Computed properties of In3GaSb2Bi2 (Cm)

In3GaSb2Bi2 was built from In3AlSb2Bi2 (Cm; itself made from GaAlSb2 by substitution) by replacing Al by Ga.

The geometry is from PBEsol (VASP, 450 eV cutoff) under symmetry constraints. Values from the machine-learned potential PET-OMat-S follow a separate relaxation.

Computing times, on virtual CPUs of a shared server
Method | k-points | One run
PBEsol (VASP) | 9×9×5 | 3.9 min on 8 CPUs
PET-OMat-S | n/a | under 1 s on 1 CPU
One run is the wall time to compute the 8-atom cell from scratch, at fixed geometry with those k-points, plus any analysis of its bands, orbitals and charges, which differs between methods.

The density of states is a broadened average over interpolated bands, and can be 20% or more from the value at the Fermi level itself. The orbitals' densities at the program's own Fermi level add up to more than the PBEsol density of states. Two such values in three are over 10% too low, and some by half.

The crystal is monoclinic (Cm). Its primitive cell in JSON:
{"lattice_angstrom": [[7.6316, -2.2986, 0.0057], [7.6316, 2.2986, 0.0057], [-1.3843, 0.0, 7.8926]], "species": ["Ga", "In", "In", "In", "Sb", "Sb", "Bi", "Bi"], "fractional": [[0.9983, 0.9983, 0.0054], [0.5028, 0.5028, 0.4931], [0.2544, 0.2544, 0.7612], [0.7447, 0.7447, 0.2387], [0.8215, 0.8215, 0.943], [0.5564, 0.5564, 0.1697], [0.0617, 0.0617, 0.7028], [0.3102, 0.3102, 0.4361]]}

At 0 K, PET-OMat-S finds no imaginary vibration in a supercell of 64 atoms.

Property | Method and value
Formation energy (eV/atom) | PBEsol gives −0.003, PET-OMat-S gives −0.032
Volume per atom (Å³) | PBEsol gives 34.62, PET-OMat-S gives 36.66
Bulk modulus (GPa) | PET-OMat-S gives 33
Density of states at E_F (states/eV per atom) | PBEsol gives 0.05

It has no band gap in PBEsol.